Relaxed structures: In3AlNAs3

In In3AlNAs3, every As atom was replaced by P or Sb. Each began in the structure of In3AlNAs3, and the atoms and the lattice relaxed within its symmetry.

In3AlNAs3 (P3m1), relaxed in MS-B86bl (VASP):
{"group": "P3m1", "cell": {"a": 4.071, "c": 13.415}, "sites": [["Al", "1a", 0, 0, 0.2389], ["As", "1a", 0, 0, 0.4239], ["As", "1c", "2/3", "1/3", 0.1803], ["As", "1c", "2/3", "1/3", 0.6993], ["In", "1a", 0, 0, 0.7799], ["In", "1c", "2/3", "1/3", 0.5034], ["In", "1c", "2/3", "1/3", 0.9801], ["N", "1a", 0, 0, 0.9423]]}

In3AlNAs3 (P3m1), relaxed in WC (SIESTA):
{"group": "P3m1", "cell": {"a": 4.05, "c": 13.415}, "sites": [["Al", "1a", 0, 0, 0.2384], ["As", "1a", 0, 0, 0.423], ["As", "1c", "2/3", "1/3", 0.1799], ["As", "1c", "2/3", "1/3", 0.6988], ["In", "1a", 0, 0, 0.7808], ["In", "1c", "2/3", "1/3", 0.5034], ["In", "1c", "2/3", "1/3", 0.9809], ["N", "1a", 0, 0, 0.9428]]}

In3AlNP3 (P3m1), relaxed in r2SCAN (our DFT code):
{"group": "P3m1", "cell": {"a": 3.936, "c": 12.952}, "sites": [["Al", "1a", 0, 0, 0.2408], ["In", "1a", 0, 0, 0.7746], ["In", "1c", "2/3", "1/3", 0.5013], ["In", "1c", "2/3", "1/3", 0.9852], ["N", "1a", 0, 0, 0.9421], ["P", "1a", 0, 0, 0.4236], ["P", "1c", "2/3", "1/3", 0.1837], ["P", "1c", "2/3", "1/3", 0.6968]]}

In3AlNP3 (P3m1), relaxed in PBEsol (our DFT code):
{"group": "P3m1", "cell": {"a": 3.919, "c": 12.923}, "sites": [["Al", "1a", 0, 0, 0.2404], ["In", "1a", 0, 0, 0.7751], ["In", "1c", "2/3", "1/3", 0.5017], ["In", "1c", "2/3", "1/3", 0.9848], ["N", "1a", 0, 0, 0.9424], ["P", "1a", 0, 0, 0.4236], ["P", "1c", "2/3", "1/3", 0.1832], ["P", "1c", "2/3", "1/3", 0.6966]]}

In3AlNP3 (P3m1), relaxed in MS-B86bl (VASP):
{"group": "P3m1", "cell": {"a": 3.961, "c": 13.021}, "sites": [["Al", "1a", 0, 0, 0.2409], ["In", "1a", 0, 0, 0.7744], ["In", "1c", "2/3", "1/3", 0.501], ["In", "1c", "2/3", "1/3", 0.9849], ["N", "1a", 0, 0, 0.9423], ["P", "1a", 0, 0, 0.4238], ["P", "1c", "2/3", "1/3", 0.184], ["P", "1c", "2/3", "1/3", 0.6967]]}

In3AlNP3 (P3m1), relaxed in HSE06 (our DFT code):
{"group": "P3m1", "cell": {"a": 3.931, "c": 12.932}, "sites": [["Al", "1a", 0, 0, 0.2409], ["In", "1a", 0, 0, 0.7746], ["In", "1c", "2/3", "1/3", 0.5013], ["In", "1c", "2/3", "1/3", 0.9851], ["N", "1a", 0, 0, 0.9419], ["P", "1a", 0, 0, 0.4239], ["P", "1c", "2/3", "1/3", 0.1834], ["P", "1c", "2/3", "1/3", 0.697]]}

In3AlNP3 (P3m1), relaxed in WC (SIESTA):
{"group": "P3m1", "cell": {"a": 3.938, "c": 13.004}, "sites": [["Al", "1a", 0, 0, 0.2404], ["In", "1a", 0, 0, 0.775], ["In", "1c", "2/3", "1/3", 0.5015], ["In", "1c", "2/3", "1/3", 0.9854], ["N", "1a", 0, 0, 0.9426], ["P", "1a", 0, 0, 0.4233], ["P", "1c", "2/3", "1/3", 0.1835], ["P", "1c", "2/3", "1/3", 0.6964]]}

In3AlNSb3 (P3m1), unstable to distortion according to a learned potential, relaxed in PBEsol (our DFT code):
{"group": "P3m1", "cell": {"a": 4.262, "c": 14.255}, "sites": [["Al", "1a", 0, 0, 0.2363], ["In", "1a", 0, 0, 0.7915], ["In", "1c", "2/3", "1/3", 0.5082], ["In", "1c", "2/3", "1/3", 0.9715], ["N", "1a", 0, 0, 0.9414], ["Sb", "1a", 0, 0, 0.4238], ["Sb", "1c", "2/3", "1/3", 0.1722], ["Sb", "1c", "2/3", "1/3", 0.7031]]}

In3AlNSb3 (P3m1), unstable to distortion according to a learned potential, relaxed in MS-B86bl (VASP):
{"group": "P3m1", "cell": {"a": 4.317, "c": 14.317}, "sites": [["Al", "1a", 0, 0, 0.2366], ["In", "1a", 0, 0, 0.7902], ["In", "1c", "2/3", "1/3", 0.5075], ["In", "1c", "2/3", "1/3", 0.9712], ["N", "1a", 0, 0, 0.941], ["Sb", "1a", 0, 0, 0.4252], ["Sb", "1c", "2/3", "1/3", 0.173], ["Sb", "1c", "2/3", "1/3", 0.7033]]}

In3AlNSb3 (P3m1), unstable to distortion according to a learned potential, relaxed in HSE06 (our DFT code):
{"group": "P3m1", "cell": {"a": 4.285, "c": 14.246}, "sites": [["Al", "1a", 0, 0, 0.2367], ["In", "1a", 0, 0, 0.7903], ["In", "1c", "2/3", "1/3", 0.5074], ["In", "1c", "2/3", "1/3", 0.9725], ["N", "1a", 0, 0, 0.9402], ["Sb", "1a", 0, 0, 0.4245], ["Sb", "1c", "2/3", "1/3", 0.1732], ["Sb", "1c", "2/3", "1/3", 0.7032]]}

In3AlNSb3 (P3m1), unstable to distortion according to a learned potential, relaxed in WC (SIESTA):
{"group": "P3m1", "cell": {"a": 4.29, "c": 14.327}, "sites": [["Al", "1a", 0, 0, 0.2362], ["In", "1a", 0, 0, 0.7912], ["In", "1c", "2/3", "1/3", 0.5077], ["In", "1c", "2/3", "1/3", 0.9719], ["N", "1a", 0, 0, 0.9417], ["Sb", "1a", 0, 0, 0.4237], ["Sb", "1c", "2/3", "1/3", 0.1726], ["Sb", "1c", "2/3", "1/3", 0.703]]}

In3AlNSb3 (P3m1), held on the lattice of In3AlNAs3, relaxed in r2SCAN (our DFT code):
{"group": "P3m1", "cell": {"a": 4.041, "c": 13.34}, "sites": [["Al", "1a", 0, 0, 0.2325], ["In", "1a", 0, 0, 0.7941], ["In", "1c", "2/3", "1/3", 0.508], ["In", "1c", "2/3", "1/3", 0.9702], ["N", "1a", 0, 0, 0.9502], ["Sb", "1a", 0, 0, 0.4198], ["Sb", "1c", "2/3", "1/3", 0.1703], ["Sb", "1c", "2/3", "1/3", 0.7028]]}

In3AlNSb3 (P3m1), held on the lattice of In3AlNAs3, relaxed in PBEsol (our DFT code):
{"group": "P3m1", "cell": {"a": 4.023, "c": 13.334}, "sites": [["Al", "1a", 0, 0, 0.2324], ["In", "1a", 0, 0, 0.7951], ["In", "1c", "2/3", "1/3", 0.5085], ["In", "1c", "2/3", "1/3", 0.9693], ["N", "1a", 0, 0, 0.9512], ["Sb", "1a", 0, 0, 0.4194], ["Sb", "1c", "2/3", "1/3", 0.1692], ["Sb", "1c", "2/3", "1/3", 0.7029]]}

In3AlNSb3 (P3m1), held on the lattice of In3AlNAs3, relaxed in MS-B86bl (VASP):
{"group": "P3m1", "cell": {"a": 4.071, "c": 13.418}, "sites": [["Al", "1a", 0, 0, 0.233], ["In", "1a", 0, 0, 0.7938], ["In", "1c", "2/3", "1/3", 0.5085], ["In", "1c", "2/3", "1/3", 0.9686], ["N", "1a", 0, 0, 0.9505], ["Sb", "1a", 0, 0, 0.4212], ["Sb", "1c", "2/3", "1/3", 0.1692], ["Sb", "1c", "2/3", "1/3", 0.7033]]}

In3AlNSb3 (P3m1), held on the lattice of In3AlNAs3, relaxed in HSE06 (our DFT code):
{"group": "P3m1", "cell": {"a": 4.042, "c": 13.311}, "sites": [["Al", "1a", 0, 0, 0.2328], ["In", "1a", 0, 0, 0.7935], ["In", "1c", "2/3", "1/3", 0.5078], ["In", "1c", "2/3", "1/3", 0.9706], ["N", "1a", 0, 0, 0.9495], ["Sb", "1a", 0, 0, 0.4202], ["Sb", "1c", "2/3", "1/3", 0.1707], ["Sb", "1c", "2/3", "1/3", 0.703]]}

In3AlNSb3 (P3m1), held on the lattice of In3AlNAs3, relaxed in WC (SIESTA):
{"group": "P3m1", "cell": {"a": 4.05, "c": 13.415}, "sites": [["Al", "1a", 0, 0, 0.2323], ["In", "1a", 0, 0, 0.7949], ["In", "1c", "2/3", "1/3", 0.5083], ["In", "1c", "2/3", "1/3", 0.9694], ["N", "1a", 0, 0, 0.9514], ["Sb", "1a", 0, 0, 0.4194], ["Sb", "1c", "2/3", "1/3", 0.1692], ["Sb", "1c", "2/3", "1/3", 0.703]]}
